Relaxed structures: Rb4RuO4

Shear strain was applied to Rb4RuO4 between [100] and [010]. The strain is the decrease of the right angle between them, in hundredths of a radian. Only the atoms relaxed in the strained cells.

Rb4RuO4 (C2/m), spin-polarized, relaxed in HSE06:
{"group": "C2/m", "cell": {"a": 9.761, "b": 6.499, "c": 6.448, "beta": 107.68}, "sites": [["O", "8j", 0.1029, 0.2042, 0.191], ["Rb", "4i", 0.1218, 0.5, 0.8623], ["Rb", "4i", 0.1908, 0, 0.5821], ["Ru", "2a", 0, 0, 0]]}

Rb4RuO4 (C2/m), spin-polarized, relaxed in r2SCAN+D3(BJ)-ATM:
{"group": "C2/m", "cell": {"a": 9.606, "b": 6.454, "c": 6.294, "beta": 105.98}, "sites": [["O", "8j", 0.1023, 0.207, 0.1944], ["Rb", "4i", 0.1227, 0.5, 0.8541], ["Rb", "4i", 0.1889, 0, 0.5892], ["Ru", "2a", 0, 0, 0]]}

Rb4RuO4 (C2/m), +1.12% shear strain between [100] and [010], spin-polarized, relaxed in HSE06:
{"group": "P-1", "cell": {"a": 5.833, "b": 5.894, "c": 6.449, "alpha": 75.32, "beta": 75.38, "gamma": 67.31}, "sites": [["O", "2i", 0.0991, 0.6925, 0.1895], ["O", "2i", 0.3065, 0.8965, 0.8073], ["Rb", "2i", 0.1895, 0.1921, 0.418], ["Rb", "2i", 0.378, 0.3786, 0.8624], ["Ru", "1a", 0, 0, 0]]}

Rb4RuO4 (C2/m), +1.12% shear strain between [100] and [010], spin-polarized, relaxed in PBEsol:
{"group": "P-1", "cell": {"a": 5.758, "b": 5.818, "c": 6.343, "alpha": 75.93, "beta": 76.0, "gamma": 67.43}, "sites": [["O", "2i", 0.1012, 0.6881, 0.1918], ["O", "2i", 0.3109, 0.8944, 0.8048], ["Rb", "2i", 0.1878, 0.1906, 0.4158], ["Rb", "2i", 0.3768, 0.377, 0.8617], ["Ru", "1a", 0, 0, 0]]}

Rb4RuO4 (C2/m), +1.12% shear strain between [100] and [010], spin-polarized, relaxed in r2SCAN:
{"group": "P-1", "cell": {"a": 5.791, "b": 5.852, "c": 6.359, "alpha": 76.34, "beta": 76.41, "gamma": 67.64}, "sites": [["O", "2i", 0.1016, 0.6906, 0.1915], ["O", "2i", 0.3084, 0.8944, 0.8051], ["Rb", "2i", 0.1879, 0.1909, 0.4132], ["Rb", "2i", 0.3772, 0.3773, 0.8579], ["Ru", "1a", 0, 0, 0]]}

Rb4RuO4 (C2/m), +1.12% shear strain between [100] and [010], spin-polarized, relaxed in r2SCAN+D3(BJ)-ATM:
{"group": "P-1", "cell": {"a": 5.756, "b": 5.816, "c": 6.294, "alpha": 76.76, "beta": 76.83, "gamma": 67.79}, "sites": [["O", "2i", 0.1028, 0.6902, 0.1927], ["O", "2i", 0.3086, 0.8933, 0.8038], ["Rb", "2i", 0.1873, 0.1904, 0.4108], ["Rb", "2i", 0.3773, 0.3773, 0.8541], ["Ru", "1a", 0, 0, 0]]}

Rb4RuO4 (C2/m), +2.25% shear strain between [100] and [010], spin-polarized, relaxed in HSE06:
{"group": "P-1", "cell": {"a": 5.803, "b": 5.924, "c": 6.449, "alpha": 75.29, "beta": 75.41, "gamma": 67.3}, "sites": [["O", "2i", 0.097, 0.6923, 0.1881], ["O", "2i", 0.3055, 0.8942, 0.8055], ["Rb", "2i", 0.1882, 0.1933, 0.4179], ["Rb", "2i", 0.3778, 0.3789, 0.8624], ["Ru", "1a", 0, 0, 0]]}

Rb4RuO4 (C2/m), +2.25% shear strain between [100] and [010], spin-polarized, relaxed in PBEsol:
{"group": "P-1", "cell": {"a": 5.727, "b": 5.848, "c": 6.343, "alpha": 75.9, "beta": 76.03, "gamma": 67.42}, "sites": [["O", "2i", 0.0992, 0.6879, 0.1903], ["O", "2i", 0.3099, 0.8922, 0.8029], ["Rb", "2i", 0.1863, 0.1919, 0.4158], ["Rb", "2i", 0.3768, 0.3772, 0.8617], ["Ru", "1a", 0, 0, 0]]}

Rb4RuO4 (C2/m), +2.25% shear strain between [100] and [010], spin-polarized, relaxed in r2SCAN:
{"group": "P-1", "cell": {"a": 5.761, "b": 5.882, "c": 6.359, "alpha": 76.31, "beta": 76.44, "gamma": 67.64}, "sites": [["O", "2i", 0.0997, 0.6903, 0.1899], ["O", "2i", 0.3075, 0.8923, 0.8032], ["Rb", "2i", 0.1864, 0.1923, 0.4131], ["Rb", "2i", 0.3772, 0.3774, 0.8579], ["Ru", "1a", 0, 0, 0]]}

Rb4RuO4 (C2/m), +2.25% shear strain between [100] and [010], spin-polarized, relaxed in r2SCAN+D3(BJ)-ATM:
{"group": "P-1", "cell": {"a": 5.726, "b": 5.847, "c": 6.294, "alpha": 76.72, "beta": 76.86, "gamma": 67.79}, "sites": [["O", "2i", 0.1009, 0.69, 0.1911], ["O", "2i", 0.3077, 0.8913, 0.8018], ["Rb", "2i", 0.1858, 0.1918, 0.4107], ["Rb", "2i", 0.3774, 0.3774, 0.8542], ["Ru", "1a", 0, 0, 0]]}

Rb4RuO4 (C2/m), +3.38% shear strain between [100] and [010], spin-polarized, relaxed in HSE06:
{"group": "P-1", "cell": {"a": 5.772, "b": 5.955, "c": 6.45, "alpha": 75.25, "beta": 75.45, "gamma": 67.3}, "sites": [["O", "2i", 0.095, 0.6924, 0.1868], ["O", "2i", 0.3043, 0.8918, 0.8035], ["Rb", "2i", 0.1868, 0.1945, 0.4178], ["Rb", "2i", 0.3777, 0.3794, 0.8625], ["Ru", "1a", 0, 0, 0]]}

Rb4RuO4 (C2/m), +3.38% shear strain between [100] and [010], spin-polarized, relaxed in PBEsol:
{"group": "P-1", "cell": {"a": 5.697, "b": 5.878, "c": 6.343, "alpha": 75.86, "beta": 76.06, "gamma": 67.42}, "sites": [["O", "2i", 0.0972, 0.6879, 0.189], ["O", "2i", 0.3087, 0.8898, 0.8008], ["Rb", "2i", 0.1848, 0.1932, 0.4156], ["Rb", "2i", 0.3768, 0.3775, 0.8618], ["Ru", "1a", 0, 0, 0]]}

Rb4RuO4 (C2/m), +3.38% shear strain between [100] and [010], spin-polarized, relaxed in r2SCAN:
{"group": "P-1", "cell": {"a": 5.731, "b": 5.913, "c": 6.359, "alpha": 76.27, "beta": 76.48, "gamma": 67.63}, "sites": [["O", "2i", 0.0978, 0.6903, 0.1885], ["O", "2i", 0.3063, 0.8901, 0.8011], ["Rb", "2i", 0.1848, 0.1936, 0.413], ["Rb", "2i", 0.3772, 0.3777, 0.858], ["Ru", "1a", 0, 0, 0]]}

Rb4RuO4 (C2/m), +3.38% shear strain between [100] and [010], spin-polarized, relaxed in r2SCAN+D3(BJ)-ATM:
{"group": "P-1", "cell": {"a": 5.696, "b": 5.877, "c": 6.294, "alpha": 76.68, "beta": 76.89, "gamma": 67.78}, "sites": [["O", "2i", 0.099, 0.6899, 0.1897], ["O", "2i", 0.3065, 0.8892, 0.7997], ["Rb", "2i", 0.1842, 0.1932, 0.4106], ["Rb", "2i", 0.3775, 0.3775, 0.8543], ["Ru", "1a", 0, 0, 0]]}
